Orthorhombic YLiTi2O6 from first principles

This crystal was built from YCuTi2O6 (Pmn21; itself made from CaTiO3 by substitution) by replacing Cu by Li.

How was it computed?
VASP relaxed the cell in r2SCAN, with PBE PAW potentials (Li_sv, O, Ti_sv, Y_sv), a 520 eV cutoff, Gaussian smearing of 0.02 eV. That geometry also served for the hybrid HSE06 (VASP). A copy was also relaxed with PBEsol (VASP).

Computing times, on virtual CPUs of a shared server
Method | k-points | One run
r2SCAN (VASP) | 3×4×4 | 3.6 min on 6 CPUs
PBEsol (VASP) | 3×4×4 | 5.7 min on 1 CPU
HSE06 (VASP) | 2×2×2 | 12 min on 4 CPUs
One run is the wall time to compute the 20-atom cell from scratch, at fixed geometry with those k-points, plus any analysis of its bands, orbitals and charges, which differs between methods.

In r2SCAN, the valence edge lies off the points of symmetry and was only roughly located, which at times puts the hole mass 10% or more off.

Where are the atoms?
The crystal is orthorhombic (Pmn21). Its primitive cell in fractional coordinates:
a, b, c = 7.46, 5.544, 5.208 Å; α, β, γ = 90°, 90°, 90°
O 0 0.2227 0.1095
O 0.5 0.2647 0.9058
O 0 0.7353 0.4058
O 0.5 0.7773 0.6095
O 0.8025 0.5618 0.8165
O 0.3 0.9451 0.2095
O 0.7 0.9451 0.2095
O 0.1975 0.5618 0.8165
O 0.8 0.0549 0.7095
O 0.3025 0.4382 0.3165
O 0.6975 0.4382 0.3165
O 0.2 0.0549 0.7095
Ti 0.2447 0.2759 0.9829
Ti 0.7553 0.2759 0.9829
Ti 0.2553 0.7241 0.4829
Ti 0.7447 0.7241 0.4829
Li 0 0.191 0.4859
Li 0.5 0.809 0.9859
Y 0.5 0.1696 0.4808
Y 0 0.8304 0.9808

What is known of its stability?
At 0 K, the machine-learned potential SevenNet-0 finds no imaginary vibration in a supercell of 80 atoms.

What does the calculation predict?
Band gap (eV): r2SCAN gives 3.28, HSE06 gives 4.45, PBEsol gives 2.86
Formation energy (eV/atom): r2SCAN gives −3.389, PBEsol gives −3.183
Volume per atom (Å³): r2SCAN gives 10.77, PBEsol gives 10.63
Harmonic-mean hole mass (m_e): r2SCAN gives 1.76, PBEsol gives 1.69

In r2SCAN the gap is indirect; the valence edge is mainly O p; the conduction edge is mainly Ti d.